Relaxed structures: GaB5As6

In GaB5As6, one As atom in 18 (site 5 of 6) was replaced by Si, Ge or Se. All runs used one cell of 36 atoms, in which the atoms and the lattice relaxed.

GaB5As6 (Cm), relaxed in r2SCAN:
{"group": "Cm", "cell": {"a": 13.04, "b": 3.457, "c": 8.332, "beta": 105.96}, "sites": [["As", "2a", 0.0588, 0.5, 0.1058], ["As", "2a", 0.109, 0.5, 0.7227], ["As", "2a", 0.2028, 0, 0.4322], ["As", "2a", 0.278, 0, 0.0596], ["As", "2a", 0.3948, 0.5, 0.8052], ["As", "2a", 0.453, 0.5, 0.3741], ["B", "2a", 0.0931, 0, 0.5688], ["B", "2a", 0.1505, 0, 0.1757], ["B", "2a", 0.2628, 0.5, 0.9086], ["B", "2a", 0.4361, 0, 0.2266], ["B", "2a", 0.4896, 0, 0.8555], ["Ga", "2a", 0.3214, 0.5, 0.5152]]}

GaB5As6 (Cm), relaxed in r2SCAN+D3(BJ):
{"group": "Cm", "cell": {"a": 12.985, "b": 3.442, "c": 8.296, "beta": 105.98}, "sites": [["As", "2a", 0.0589, 0.5, 0.1058], ["As", "2a", 0.109, 0.5, 0.7228], ["As", "2a", 0.2027, 0, 0.4322], ["As", "2a", 0.278, 0, 0.0597], ["As", "2a", 0.3948, 0.5, 0.8053], ["As", "2a", 0.453, 0.5, 0.3741], ["B", "2a", 0.0931, 0, 0.5691], ["B", "2a", 0.1506, 0, 0.1755], ["B", "2a", 0.2627, 0.5, 0.9086], ["B", "2a", 0.4361, 0, 0.2265], ["B", "2a", 0.4896, 0, 0.8553], ["Ga", "2a", 0.3214, 0.5, 0.5152]]}

Si substituting for As (site 5 of 6) in GaB5As6 (Cm), 1 in 18, relaxed in r2SCAN:
36
Lattice="-6.531 -5.135 -0.0101 6.531 -5.135 0.0101 -2.304 0 8.0182" pbc="T T T"
As 3.483 -6.845 0.488
As -3.04 -5.135 0.487
As 3.483 -3.425 0.488
Si 0.507 -5.135 0.848
As 0.522 -8.548 0.856
As 0.522 -1.722 0.856
B 1.554 -6.818 1.394
B -4.967 -5.135 1.401
B 1.554 -3.452 1.394
B -1.36 -8.554 1.808
B -1.335 -5.135 1.785
B -1.36 -1.716 1.808
As -1.485 -6.836 2.989
As 5.055 -5.135 3.003
As -1.485 -3.434 2.989
As 1.625 -6.844 3.439
As 1.625 -3.426 3.439
As -4.889 -5.135 3.453
Ga -3.495 -6.864 4.158
Ga 3.029 -5.135 4.152
Ga -3.495 -3.406 4.158
B -0.098 -6.842 4.547
B -6.627 -5.135 4.545
B -0.098 -3.428 4.547
As -0.236 -8.555 5.8
As -0.245 -5.135 5.801
As -0.236 -1.715 5.8
As -3.224 -6.836 6.475
As 3.303 -5.135 6.474
As -3.224 -3.434 6.475
B -2.099 -8.556 6.864
B -2.081 -5.135 6.888
B -2.099 -1.714 6.864
B -5.187 -6.846 7.286
B 1.344 -5.135 7.288
B -5.187 -3.424 7.286

Si substituting for As (site 5 of 6) in GaB5As6 (Cm), 1 in 18, relaxed in PBE:
36
Lattice="-6.5686 -5.1633 -0.013 6.5686 -5.1633 0.013 -2.3137 0 8.069" pbc="T T T"
As 3.502 -6.882 0.494
As -3.057 -5.163 0.489
As 3.502 -3.445 0.494
As 0.528 -8.595 0.86
Si 0.513 -5.163 0.852
As 0.528 -1.732 0.86
B 1.561 -6.854 1.4
B -4.996 -5.163 1.407
B 1.561 -3.473 1.4
B -1.365 -8.601 1.815
B -1.338 -5.163 1.79
B -1.365 -1.725 1.815
As -1.484 -6.873 3
As 5.093 -5.163 3.017
As -1.484 -3.453 3
As 1.625 -6.882 3.455
As -4.924 -5.163 3.469
As 1.625 -3.445 3.455
Ga -3.509 -6.905 4.188
Ga 3.051 -5.163 4.184
Ga -3.509 -3.422 4.188
B -0.101 -6.879 4.577
B -6.666 -5.163 4.572
B -0.101 -3.447 4.577
As -0.235 -8.602 5.837
As -0.245 -5.163 5.839
As -0.235 -1.725 5.837
As -3.238 -6.873 6.528
As 3.326 -5.163 6.528
As -3.238 -3.453 6.528
B -2.107 -8.603 6.908
B -2.088 -5.163 6.937
B -2.107 -1.723 6.908
B -5.216 -6.884 7.333
B 1.352 -5.163 7.337
B -5.216 -3.442 7.333

Si substituting for As (site 5 of 6) in GaB5As6 (Cm), 1 in 18, relaxed in r2SCAN+D3(BJ):
36
Lattice="-6.5031 -5.1113 -0.0087 6.5031 -5.1113 0.0087 -2.2957 0 7.984" pbc="T T T"
As 3.468 -6.813 0.486
As -3.028 -5.111 0.486
As 3.468 -3.41 0.486
Si 0.506 -5.111 0.843
As 0.52 -8.509 0.852
As 0.52 -1.714 0.852
B 1.549 -6.788 1.387
B -4.945 -5.111 1.396
B 1.549 -3.435 1.387
B -1.354 -8.515 1.799
B -1.331 -5.111 1.776
B -1.354 -1.708 1.799
As -1.479 -6.805 2.975
As 5.033 -5.111 2.988
As -1.479 -3.418 2.975
As 1.616 -6.812 3.423
As -4.87 -5.111 3.44
As 1.616 -3.41 3.423
Ga -3.479 -6.833 4.142
Ga 3.017 -5.111 4.135
Ga -3.479 -3.389 4.142
B -0.1 -6.81 4.529
B -6.6 -5.111 4.528
B -0.1 -3.413 4.529
As -0.236 -8.515 5.776
As -0.246 -5.111 5.777
As -0.236 -1.707 5.776
As -3.212 -6.805 6.449
As 3.287 -5.111 6.446
As -3.212 -3.418 6.449
B -2.091 -8.517 6.833
B -2.091 -1.706 6.833
B -2.073 -5.111 6.856
B -5.167 -6.815 7.254
B 1.335 -5.111 7.255
B -5.167 -3.408 7.254

Ge substituting for As (site 5 of 6) in GaB5As6 (Cm), 1 in 18, relaxed in r2SCAN:
36
Lattice="-6.5392 -5.1436 -0.0109 6.5392 -5.1436 0.0109 -2.3059 0 8.0285" pbc="T T T"
As 3.494 -6.861 0.49
As -3.051 -5.144 0.488
As 3.494 -3.426 0.49
As 0.524 -8.566 0.858
Ge 0.506 -5.144 0.85
As 0.524 -1.721 0.858
B 1.578 -6.862 1.407
B -4.977 -5.144 1.401
B 1.578 -3.425 1.407
B -1.358 -8.567 1.811
B -1.371 -5.144 1.807
B -1.358 -1.72 1.811
As -1.491 -6.851 2.999
As 5.062 -5.144 3.008
As -1.491 -3.436 2.999
As 1.63 -6.858 3.447
As 1.63 -3.429 3.447
As -4.894 -5.144 3.456
Ga -3.503 -6.877 4.163
Ga 3.032 -5.144 4.156
Ga -3.503 -3.41 4.163
B -6.634 -5.144 4.55
B -0.097 -6.854 4.55
B -0.097 -3.433 4.55
As -0.235 -8.569 5.808
As -0.244 -5.144 5.801
As -0.235 -1.718 5.808
As -3.229 -6.849 6.477
As 3.307 -5.144 6.482
As -3.229 -3.438 6.477
B -2.101 -8.57 6.873
B -2.09 -5.144 6.856
B -2.101 -1.718 6.873
B -5.19 -6.855 7.295
B 1.343 -5.144 7.3
B -5.19 -3.432 7.295

Ge substituting for As (site 5 of 6) in GaB5As6 (Cm), 1 in 18, relaxed in PBE:
36
Lattice="-6.5785 -5.1734 -0.014 6.5785 -5.1734 0.014 -2.3159 0 8.0804" pbc="T T T"
As 3.515 -6.901 0.496
As -3.07 -5.173 0.491
As 3.515 -3.446 0.496
As 0.531 -8.617 0.862
Ge 0.512 -5.173 0.854
As 0.531 -1.73 0.862
B 1.588 -6.904 1.415
B -5.008 -5.173 1.407
B 1.588 -3.443 1.415
B -1.363 -8.617 1.818
B -1.379 -5.173 1.816
B -1.363 -1.73 1.818
As -1.492 -6.891 3.011
As 5.102 -5.173 3.023
As -1.492 -3.456 3.011
As 1.631 -6.898 3.464
As -4.929 -5.173 3.472
As 1.631 -3.448 3.464
Ga -3.519 -6.92 4.194
Ga 3.055 -5.173 4.187
Ga -3.519 -3.427 4.194
B -0.1 -6.893 4.58
B -6.675 -5.173 4.577
B -0.1 -3.453 4.58
As -0.234 -8.619 5.845
As -0.243 -5.173 5.838
As -0.234 -1.728 5.845
As -3.244 -6.889 6.53
As 3.33 -5.173 6.537
As -3.244 -3.458 6.53
B -2.109 -8.62 6.919
B -2.099 -5.173 6.901
B -2.109 -1.727 6.919
B -5.22 -6.895 7.343
B -5.22 -3.452 7.343
B 1.352 -5.173 7.351

Ge substituting for As (site 5 of 6) in GaB5As6 (Cm), 1 in 18, relaxed in r2SCAN+D3(BJ):
36
Lattice="-6.5114 -5.12 -0.0096 6.5114 -5.12 0.0096 -2.2975 0 7.9941" pbc="T T T"
As 3.479 -6.83 0.488
As -3.038 -5.12 0.487
As 3.479 -3.41 0.488
Ge 0.504 -5.12 0.846
As 0.522 -8.527 0.854
As 0.522 -1.713 0.854
B 1.573 -6.831 1.4
B -4.955 -5.12 1.396
B 1.573 -3.409 1.4
B -1.353 -8.528 1.802
B -1.366 -5.12 1.799
B -1.353 -1.712 1.802
As -1.486 -6.82 2.985
As 5.041 -5.12 2.993
As -1.486 -3.42 2.985
As 1.621 -6.827 3.432
As -4.874 -5.12 3.443
As 1.621 -3.413 3.432
Ga -3.488 -6.846 4.147
Ga 3.02 -5.12 4.138
Ga -3.488 -3.394 4.147
B -0.098 -6.822 4.532
B -6.607 -5.12 4.533
B -0.098 -3.418 4.532
As -0.235 -8.53 5.783
As -0.244 -5.12 5.776
As -0.235 -1.71 5.783
As -3.217 -6.818 6.451
As 3.291 -5.12 6.454
As -3.217 -3.422 6.451
B -2.093 -8.53 6.842
B -2.082 -5.12 6.825
B -2.093 -1.71 6.842
B -5.171 -6.824 7.263
B 1.335 -5.12 7.267
B -5.171 -3.416 7.263

Se substituting for As (site 5 of 6) in GaB5As6 (Cm), 1 in 18, relaxed in r2SCAN:
36
Lattice="-6.5009 -5.2331 -0.0173 6.5009 -5.2331 0.0173 -2.2845 0 7.9861" pbc="T T T"
As 3.479 -6.99 0.483
As -3.029 -5.233 0.454
As 3.479 -3.476 0.483
As 0.52 -8.741 0.848
As 0.52 -1.725 0.848
Se 0.544 -5.233 0.856
B 1.578 -7.069 1.424
B -4.947 -5.233 1.388
B 1.578 -3.397 1.424
B -1.35 -8.727 1.806
B -1.382 -5.233 1.823
B -1.35 -1.739 1.806
As -1.453 -6.985 2.972
As 5.036 -5.233 2.994
As -1.453 -3.481 2.972
As -4.851 -5.233 3.438
As 1.656 -6.981 3.464
As 1.656 -3.485 3.464
Ga -3.495 -6.965 4.105
Ga 2.999 -5.233 4.124
Ga -3.495 -3.501 4.105
B -0.095 -6.983 4.548
B -6.597 -5.233 4.527
B -0.095 -3.483 4.548
As -0.235 -8.726 5.77
As -0.229 -5.233 5.77
As -0.235 -1.74 5.77
As -3.203 -6.984 6.438
As -3.203 -3.482 6.438
As 3.288 -5.233 6.452
B -2.091 -8.728 6.83
B -2.106 -5.233 6.804
B -2.091 -1.739 6.83
B -5.164 -6.976 7.249
B -5.164 -3.49 7.249
B 1.326 -5.233 7.283

Se substituting for As (site 5 of 6) in GaB5As6 (Cm), 1 in 18, relaxed in PBE:
36
Lattice="-6.5399 -5.2626 -0.0211 6.5399 -5.2626 0.0211 -2.2936 0 8.0358" pbc="T T T"
As 3.501 -7.029 0.49
As -3.046 -5.263 0.457
As 3.501 -3.496 0.49
As 0.526 -8.791 0.851
Se 0.552 -5.263 0.859
As 0.526 -1.734 0.851
B 1.585 -7.107 1.432
B -4.977 -5.263 1.393
B 1.585 -3.419 1.432
B -1.354 -8.777 1.814
B -1.383 -5.263 1.829
B -1.354 -1.749 1.814
As -1.451 -7.024 2.984
As 5.075 -5.263 3.011
As -1.451 -3.501 2.984
As 1.657 -7.02 3.483
As -4.889 -5.263 3.453
As 1.657 -3.505 3.483
Ga -3.513 -7.004 4.13
Ga -3.513 -3.522 4.13
Ga 3.021 -5.263 4.154
B -0.097 -7.023 4.578
B -6.638 -5.263 4.553
B -0.097 -3.502 4.578
As -0.233 -8.775 5.808
As -0.227 -5.263 5.807
As -0.233 -1.75 5.808
As -3.217 -7.024 6.486
As 3.313 -5.263 6.505
As -3.217 -3.501 6.486
B -2.114 -5.263 6.849
B -2.099 -8.777 6.873
B -2.099 -1.748 6.873
B -5.193 -7.016 7.295
B 1.337 -5.263 7.332
B -5.193 -3.509 7.295

Se substituting for As (site 5 of 6) in GaB5As6 (Cm), 1 in 18, relaxed in r2SCAN+D3(BJ):
36
Lattice="-6.4731 -5.2095 -0.0167 6.4731 -5.2095 0.0167 -2.2753 0 7.9507" pbc="T T T"
As 3.465 -6.958 0.481
As -3.015 -5.209 0.453
As 3.465 -3.461 0.481
As 0.518 -8.702 0.843
As 0.518 -1.717 0.843
Se 0.543 -5.209 0.852
B 1.57 -7.033 1.415
B -4.924 -5.209 1.381
B 1.57 -3.386 1.415
B -1.344 -8.688 1.798
B -1.374 -5.209 1.814
B -1.344 -1.731 1.798
As -1.446 -6.954 2.959
As 5.014 -5.209 2.981
As -1.446 -3.465 2.959
As 1.646 -6.95 3.449
As -4.833 -5.209 3.423
As 1.646 -3.469 3.449
Ga -3.48 -6.933 4.087
Ga 2.986 -5.209 4.106
Ga -3.48 -3.486 4.087
B -0.096 -6.952 4.531
B -6.571 -5.209 4.51
B -0.096 -3.467 4.531
As -0.234 -8.687 5.746
As -0.228 -5.209 5.745
As -0.234 -1.732 5.746
As -3.19 -6.953 6.41
As 3.273 -5.209 6.423
As -3.19 -3.466 6.41
B -2.083 -8.688 6.797
B -2.096 -5.209 6.773
B -2.083 -1.731 6.797
B -5.143 -6.945 7.217
B 1.32 -5.209 7.249
B -5.143 -3.474 7.217
